Relaxed structures: HfCuGe

In HfCuGe, every Cu atom was replaced by Li, Ag or Au. Each began in the structure of HfCuGe, and the atoms and the lattice relaxed within its symmetry.

HfAuGe (I4/mmm), held on the lattice of HfCuGe, relaxed in PBEsol (VASP):
{"group": "I4/mmm", "cell": {"a": 3.743, "c": 13.359}, "sites": [["Au", "4c", 0, 0.5, 0], ["Ge", "4e", 0, 0, 0.1401], ["Hf", "4e", 0, 0, 0.328]]}
